Crystal record: VNb2TaO8 (Pm)

The starting structure is that of NbO2 (P4_2/mnm), with 1/4 of the Nb replaced by Ta and 1/4 of the Nb replaced by V in one ordered arrangement.

How was it computed?
VASP relaxed the cell in PBEsol, with PBE PAW potentials (O, V_sv, Nb_sv, Ta_pv), a 520 eV cutoff, Gaussian smearing of 0.1 eV. A copy was also relaxed with the machine-learned potential MACE-MPA-0.

Computing times, on virtual CPUs of a shared server
Method | k-points | Work | Runs | Total CPU time
PBEsol (VASP) | 7×11×4 | 4 cells of 12 atoms, relaxed | 26 | 13 h
r2SCAN (VASP) | 7×11×4 | 2 cells of 12 atoms, fixed geometry | 6 | 6.3 h
MACE-MPA-0 | n/a | 4 cells of 12 atoms, relaxed, some with phonons and elastic constants | 179 | 2.4 min
This crystal was computed as one of a series. A total includes any relaxation, mostly from another method's geometry, and further runs for band edges, spin states, other properties or references, whose cells and meshes can differ.

A machine-learned potential finds that this structure, once disturbed, distorts and gains at least 6 meV per atom. PBEsol often misses the gap of magnetic compounds like this one. The spins were started parallel, and another order may lie lower. The k-mesh alone can make changes of about 3% in the density of states, so its trend here is hardly resolved.

Where are the atoms?
data_VNb2TaO8
_symmetry_space_group_name_H-M 'Pm'
_symmetry_Int_Tables_number 6
_cell_length_a 4.788
_cell_length_b 2.957
_cell_length_c 9.579
_cell_angle_alpha 90
_cell_angle_beta 90.4
_cell_angle_gamma 90
loop_
_atom_site_label
_atom_site_fract_x
_atom_site_fract_y
_atom_site_fract_z
O1 0.6953 0 0.3507
O2 0.7891 0.5 0.106
O3 0.3003 0 0.1523
O4 0.1982 0.5 0.397
O5 0.7167 0 0.8508
O6 0.8006 0.5 0.599
O7 0.2947 0 0.6432
O8 0.2114 0.5 0.8976
V1 0.5007 0.5 0.248
Nb1 0.0072 0 0.0133
Nb2 0.4957 0.5 0.7532
Ta1 0.99 0 0.4887

What is known of its stability?
At 0 K, MACE-MPA-0 finds no imaginary vibration in a supercell of 48 atoms.

What does the calculation predict?
Property | Method and value
Formation energy (eV/atom) | PBEsol gives −2.652
Spin moment per atom (μB) | PBEsol gives 0.22
Volume per atom (Å³) | PBEsol gives 11.30, MACE-MPA-0 gives 12.12
Bulk modulus (GPa) | MACE-MPA-0 gives 151

It has no band gap in PBEsol, and the states at the Fermi level are mainly Nb d and V d.